Trigonal MoSi7C8 from first principles

The starting structure is that of SiC (R3m), with 1/8 of the Si replaced by Mo in one ordered arrangement.

PBE: plane-wave DFT (VASP), gave the structure
PET-OMAD-S: machine-learned potential, relaxed for itself

Computing times, on virtual CPUs of a shared server
Method | k-points | One run
PBE (VASP) | 11×11×11 | 3.2 min on 4 CPUs
r2SCAN (VASP) | 11×11×11 | 6.9 min on 16 CPUs
PET-OMAD-S | n/a | under 1 s on 1 CPU
One run is the wall time to compute the 16-atom cell from scratch, at fixed geometry with those k-points, plus any analysis of its bands, orbitals and charges, which differs between methods.

The density of states is a broadened average over interpolated bands, and can be 20% or more from the value at the Fermi level itself. The formation energy's elemental references include diamond-cubic C.

Property | Method and value
Formation energy (eV/atom) | PBE gives −0.133, PET-OMAD-S gives −0.133
Bulk modulus (GPa) | PET-OMAD-S gives 214
Density of states within 0.4 eV of E_F (states/eV per atom) | PBE gives 0.14

At 0 K, PET-OMAD-S finds no imaginary vibration in a supercell of 64 atoms.

The crystal is trigonal (R3m). Its primitive cell in fractional coordinates:
a, b, c = 3.101, 3.101, 20.828 Å; α, β, γ = 94.27°, 94.27°, 60°
C 0.9673 0.9673 0.9018
C 0.4715 0.4715 0.4144
C 0.0976 0.0976 0.2927
C 0.7153 0.7153 0.1458
C 0.8454 0.8454 0.5361
C 0.3413 0.3413 0.024
C 0.2601 0.2601 0.7802
C 0.5528 0.5528 0.6584
Si 0.8761 0.8761 0.6283
Si 0.3721 0.3721 0.1164
Si 0.5834 0.5834 0.7503
Si 0.998 0.998 0.994
Si 0.5021 0.5021 0.5063
Si 0.2907 0.2907 0.8721
Si 0.1282 0.1282 0.3846
Mo 0.7492 0.7492 0.2477